Relaxed structures from a DFT study of Fe on Al's site in AlAs (F-43m)

They can include metastable forms and reference structures, such as a clean host or a free molecule. Learned potentials proposed many of the starting structures, and made any amorphous part.

A periodic cell (Al26As27Fe, charge -1, net moment 4 μB), relaxed in DD-RSH-CAM:
54
Lattice="-8.5181 0 8.5181 0 8.5181 8.5181 -8.5181 8.5181 0" pbc="T T T"
As -7.101 7.101 4.244
As -4.26 4.268 4.258
As -9.939 9.946 4.25
Al -5.679 5.694 5.678
Al -8.518 8.517 5.668
Al -11.356 11.356 5.681
As -7.091 4.265 7.091
As -9.938 7.102 7.098
As -4.246 7.101 7.101
As -12.786 9.944 7.096
As -7.1 9.941 7.099
As -9.94 12.788 7.094
Al -8.517 5.67 8.519
Al -11.367 8.518 8.518
Al -5.668 8.518 8.519
Al -14.203 11.357 8.54
Al -8.518 11.368 8.518
Al -11.358 14.192 8.547
Fe -8.514 17.012 8.521
As -9.945 4.265 9.946
As -12.791 7.101 9.935
As -7.097 7.102 9.939
As -9.936 9.941 9.938
As -4.25 9.943 9.941
As -12.782 12.774 9.94
As -7.096 12.789 9.941
As -15.592 9.976 9.96
As -9.976 15.581 9.973
Al -17.013 11.356 11.35
Al -11.357 5.694 11.357
Al -14.203 8.549 11.351
Al -8.517 8.517 11.369
Al -11.361 11.359 11.364
Al -5.681 11.356 11.355
Al -14.193 14.19 11.362
Al -8.549 14.194 11.358
Al -11.355 17.014 11.357
As -9.935 7.1 12.791
As -12.775 9.94 12.779
As -7.096 9.945 12.786
As -15.616 12.773 12.774
As -9.936 12.772 12.783
As -12.776 15.617 12.778
Al -11.349 8.547 14.206
Al -14.19 11.359 14.193
Al -8.54 11.354 14.207
Al -17.005 14.194 14.197
Al -11.359 14.189 14.194
Al -14.198 17.014 14.199
As -9.959 9.97 15.597
As -12.769 12.772 15.617
As -15.578 15.581 15.581
Al -11.348 11.354 17.015
Al -14.194 14.191 17.007

A periodic cell (Al26As27Fe, charge -2, net moment 3 μB), relaxed in DD-RSH-CAM:
54
Lattice="-8.5181 0 8.5181 0 8.5181 8.5181 -8.5181 8.5181 0" pbc="T T T"
As -7.097 7.107 4.242
As -9.936 9.945 4.25
As -4.259 4.267 4.26
Al -5.686 5.688 5.68
Al -8.513 8.513 5.671
Al -11.35 11.35 5.684
As -7.092 4.262 7.092
As -9.938 7.107 7.101
As -4.245 7.102 7.096
As -12.787 9.944 7.1
As -7.092 9.949 7.092
As -9.939 12.791 7.1
Al -8.517 5.666 8.519
Al -11.363 8.514 8.525
Al -5.672 8.513 8.512
Al -14.207 11.353 8.545
Al -8.518 11.356 8.518
Al -11.349 14.195 8.545
Fe -8.516 17.03 8.52
As -9.943 4.262 9.945
As -12.791 7.104 9.94
As -7.096 7.107 9.937
As -9.942 9.949 9.945
As -4.25 9.944 9.938
As -12.776 12.779 9.931
As -7.098 12.791 9.935
As -15.594 9.981 9.96
As -9.961 15.584 9.963
Al -14.212 8.544 11.344
Al -17.009 11.353 11.35
Al -11.344 17.009 11.348
Al -11.351 5.688 11.356
Al -8.522 8.512 11.366
Al -11.363 11.354 11.371
Al -5.686 11.351 11.353
Al -14.195 14.184 11.358
Al -8.543 14.195 11.352
As -9.939 7.105 12.793
As -12.776 9.924 12.779
As -7.098 9.944 12.786
As -15.623 12.783 12.774
As -9.93 12.782 12.782
As -12.776 15.628 12.778
Al -11.34 8.542 14.212
Al -14.189 11.355 14.185
Al -8.543 11.351 14.206
Al -17.011 14.195 14.203
Al -11.357 14.185 14.198
Al -14.209 17.009 14.208
As -9.959 9.979 15.595
As -12.775 12.778 15.625
As -15.593 15.583 15.592
Al -11.345 11.351 17.011
Al -14.203 14.195 17.01

A periodic cell (Al26As27Fe, charge +1, net moment 4 μB), relaxed in DD-RSH-CAM:
54
Lattice="-8.5181 0 8.5181 0 8.5181 8.5181 -8.5181 8.5181 0" pbc="T T T"
Al -5.66 5.668 0.014
Al -2.839 0.034 2.84
Al -5.678 2.842 2.841
Al -2.84 5.68 2.841
Al -8.506 5.667 2.86
As -4.26 4.255 4.259
As -7.092 7.099 4.259
As -9.929 9.939 4.261
Al -5.679 0.034 5.678
Al -2.84 2.843 5.677
Al -8.52 2.851 5.681
Al -11.351 5.694 5.686
Al -5.678 5.68 5.678
Al -0.012 5.669 5.66
Al -8.511 8.518 5.68
As -7.101 4.261 7.099
As -9.935 7.107 7.102
As -4.26 7.099 7.091
As -12.775 9.939 7.105
As -7.095 9.94 7.096
As -9.938 12.77 7.097
Al -11.355 2.851 8.519
Al -5.679 2.854 8.516
Al -8.517 5.687 8.519
Al -2.856 5.67 8.503
Al -11.357 8.518 8.525
Al -5.678 8.519 8.512
Al -8.517 11.355 8.519
Fe -8.514 17.02 8.522
As -9.936 4.261 9.936
As -12.776 7.098 9.945
As -7.101 7.107 9.935
As -15.607 9.939 9.948
As -9.94 9.94 9.94
As -4.26 9.94 9.93
As -12.784 12.775 9.947
As -7.098 12.772 9.939
As -9.958 15.572 9.959
Al -8.517 2.855 11.358
Al -5.682 5.695 11.352
Al -14.187 8.527 11.367
Al -8.524 8.519 11.357
Al -11.358 11.361 11.359
As -9.944 7.099 12.776
As -12.776 9.944 12.778
As -7.107 9.94 12.775
As -15.605 12.775 12.771
As -9.947 12.775 12.785
As -12.776 15.617 12.778
Al -11.363 8.527 14.191
Al -14.193 11.361 14.197
As -9.943 9.935 15.611
As -12.768 12.775 15.609
As -15.595 15.571 15.596
